Relaxed structures: Pt2Cu2InAl

In Pt2Cu2InAl, every Pt atom was replaced by Fe or Co. Each began in the structure of Pt2Cu2InAl, and the atoms and the lattice relaxed within its symmetry.

Fe2Cu2InAl (P-6m2), held on the lattice of Pt2Cu2InAl, spin-polarized, relaxed in PBE (VASP):
{"group": "P-6m2", "cell": {"a": 4.332, "c": 5.538}, "sites": [["Al", "1b", 0, 0, 0.5], ["Cu", "1a", 0, 0, 0], ["Cu", "1d", "1/3", "2/3", 0.5], ["Fe", "2i", "2/3", "1/3", 0.2808], ["In", "1c", "1/3", "2/3", 0]]}
